Relaxed structures: IrRh7

In IrRh7, every Rh atom was replaced by Co or Ag. Each began in the structure of IrRh7, and the atoms and the lattice relaxed within its symmetry.

IrRh7 (Fm-3m), relaxed in r2SCAN+rVV10 (our DFT code):
{"group": "Fm-3m", "cell": {"a": 7.587}, "sites": [["Ir", "4b", 0, 0, 0.5], ["Rh", "4a", 0, 0, 0], ["Rh", "24d", 0, 0.25, 0.25]]}

IrRh7 (Fm-3m), relaxed in rMS-RPBEl (VASP):
{"group": "Fm-3m", "cell": {"a": 7.599}, "sites": [["Ir", "4b", 0, 0, 0.5], ["Rh", "4a", 0, 0, 0], ["Rh", "24d", 0, 0.25, 0.25]]}

IrRh7 (Fm-3m), relaxed in HISS (our DFT code):
{"group": "Fm-3m", "cell": {"a": 7.546}, "sites": [["Ir", "4b", 0, 0, 0.5], ["Rh", "4a", 0, 0, 0], ["Rh", "24d", 0, 0.25, 0.25]]}

IrRh7 (Fm-3m), relaxed in LDA (SIESTA):
{"group": "Fm-3m", "cell": {"a": 7.527}, "sites": [["Ir", "4b", 0, 0, 0.5], ["Rh", "4a", 0, 0, 0], ["Rh", "24d", 0, 0.25, 0.25]]}

IrCo7 (Fm-3m), spin-polarized, relaxed in optB86b-vdW (VASP):
{"group": "Fm-3m", "cell": {"a": 7.095}, "sites": [["Co", "4a", 0, 0, 0], ["Co", "24d", 0, 0.25, 0.25], ["Ir", "4b", 0, 0, 0.5]]}

IrCo7 (Fm-3m), spin-polarized, relaxed in r2SCAN+rVV10 (our DFT code):
{"group": "Fm-3m", "cell": {"a": 7.142}, "sites": [["Co", "4a", 0, 0, 0], ["Co", "24d", 0, 0.25, 0.25], ["Ir", "4b", 0, 0, 0.5]]}

IrCo7 (Fm-3m), spin-polarized, relaxed in rMS-RPBEl (VASP):
{"group": "Fm-3m", "cell": {"a": 7.169}, "sites": [["Co", "4a", 0, 0, 0], ["Co", "24d", 0, 0.25, 0.25], ["Ir", "4b", 0, 0, 0.5]]}

IrCo7 (Fm-3m), spin-polarized, relaxed in HSE06 (our DFT code):
{"group": "Fm-3m", "cell": {"a": 7.301}, "sites": [["Co", "4a", 0, 0, 0], ["Co", "24d", 0, 0.25, 0.25], ["Ir", "4b", 0, 0, 0.5]]}

IrCo7 (Fm-3m), spin-polarized, relaxed in HISS (our DFT code):
{"group": "Fm-3m", "cell": {"a": 7.344}, "sites": [["Co", "4a", 0, 0, 0], ["Co", "24d", 0, 0.25, 0.25], ["Ir", "4b", 0, 0, 0.5]]}

IrAg7 (Fm-3m), relaxed in optB86b-vdW (VASP):
{"group": "Fm-3m", "cell": {"a": 8.103}, "sites": [["Ag", "4a", 0, 0, 0], ["Ag", "24d", 0, 0.25, 0.25], ["Ir", "4b", 0, 0, 0.5]]}

IrAg7 (Fm-3m), relaxed in r2SCAN+rVV10 (our DFT code):
{"group": "Fm-3m", "cell": {"a": 8.071}, "sites": [["Ag", "4a", 0, 0, 0], ["Ag", "24d", 0, 0.25, 0.25], ["Ir", "4b", 0, 0, 0.5]]}

IrAg7 (Fm-3m), relaxed in rMS-RPBEl (VASP):
{"group": "Fm-3m", "cell": {"a": 8.104}, "sites": [["Ag", "4a", 0, 0, 0], ["Ag", "24d", 0, 0.25, 0.25], ["Ir", "4b", 0, 0, 0.5]]}

IrAg7 (Fm-3m), relaxed in HISS (our DFT code):
{"group": "Fm-3m", "cell": {"a": 8.159}, "sites": [["Ag", "4a", 0, 0, 0], ["Ag", "24d", 0, 0.25, 0.25], ["Ir", "4b", 0, 0, 0.5]]}

IrAg7 (Fm-3m), relaxed in LDA (SIESTA):
{"group": "Fm-3m", "cell": {"a": 7.969}, "sites": [["Ag", "4a", 0, 0, 0], ["Ag", "24d", 0, 0.25, 0.25], ["Ir", "4b", 0, 0, 0.5]]}

IrCo7 (Fm-3m), held on the lattice of IrRh7, spin-polarized, relaxed in r2SCAN (our DFT code):
{"group": "Fm-3m", "cell": {"a": 7.611}, "sites": [["Co", "4a", 0, 0, 0], ["Co", "24d", 0, 0.25, 0.25], ["Ir", "4b", 0, 0, 0.5]]}

IrCo7 (Fm-3m), held on the lattice of IrRh7, spin-polarized, relaxed in PBEsol (our DFT code):
{"group": "Fm-3m", "cell": {"a": 7.572}, "sites": [["Co", "4a", 0, 0, 0], ["Co", "24d", 0, 0.25, 0.25], ["Ir", "4b", 0, 0, 0.5]]}

IrCo7 (Fm-3m), held on the lattice of IrRh7, spin-polarized, relaxed in optB86b-vdW (VASP):
{"group": "Fm-3m", "cell": {"a": 7.619}, "sites": [["Co", "4a", 0, 0, 0], ["Co", "24d", 0, 0.25, 0.25], ["Ir", "4b", 0, 0, 0.5]]}

IrCo7 (Fm-3m), held on the lattice of IrRh7, spin-polarized, relaxed in r2SCAN+rVV10 (our DFT code):
{"group": "Fm-3m", "cell": {"a": 7.587}, "sites": [["Co", "4a", 0, 0, 0], ["Co", "24d", 0, 0.25, 0.25], ["Ir", "4b", 0, 0, 0.5]]}

IrCo7 (Fm-3m), held on the lattice of IrRh7, spin-polarized, relaxed in rMS-RPBEl (VASP):
{"group": "Fm-3m", "cell": {"a": 7.599}, "sites": [["Co", "4a", 0, 0, 0], ["Co", "24d", 0, 0.25, 0.25], ["Ir", "4b", 0, 0, 0.5]]}

IrCo7 (Fm-3m), held on the lattice of IrRh7, spin-polarized, relaxed in HSE06 (our DFT code):
{"group": "Fm-3m", "cell": {"a": 7.567}, "sites": [["Co", "4a", 0, 0, 0], ["Co", "24d", 0, 0.25, 0.25], ["Ir", "4b", 0, 0, 0.5]]}

IrCo7 (Fm-3m), held on the lattice of IrRh7, spin-polarized, relaxed in HISS (our DFT code):
{"group": "Fm-3m", "cell": {"a": 7.546}, "sites": [["Co", "4a", 0, 0, 0], ["Co", "24d", 0, 0.25, 0.25], ["Ir", "4b", 0, 0, 0.5]]}
